Relaxed structures: BaCdSbF

In BaCdSbF, every Sb atom was replaced by P, As or Bi. Each began in the structure of BaCdSbF, and the atoms and the lattice relaxed within its symmetry.

BaCdSbF (P4/nmm), relaxed in PBEsol (GPAW):
{"group": "P4/nmm", "origin": 2, "cell": {"a": 4.559, "c": 9.654}, "sites": [["Ba", "2c", 0.25, 0.25, 0.6427], ["Cd", "2a", 0.25, 0.75, 0], ["F", "2b", 0.25, 0.75, 0.5], ["Sb", "2c", 0.25, 0.25, 0.1867]]}

BaCdPF (P4/nmm), relaxed in PBEsol (GPAW):
{"group": "P4/nmm", "origin": 2, "cell": {"a": 4.298, "c": 9.416}, "sites": [["Ba", "2c", 0.25, 0.25, 0.6606], ["Cd", "2a", 0.25, 0.75, 0], ["F", "2b", 0.25, 0.75, 0.5], ["P", "2c", 0.25, 0.25, 0.1703]]}

BaCdAsF (P4/nmm), held on the lattice of BaCdSbF, relaxed in PBEsol (GPAW):
{"group": "P4/nmm", "origin": 2, "cell": {"a": 4.562, "c": 9.63}, "sites": [["As", "2c", 0.25, 0.25, 0.1714], ["Ba", "2c", 0.25, 0.25, 0.6503], ["Cd", "2a", 0.25, 0.75, 0], ["F", "2b", 0.25, 0.75, 0.5]]}
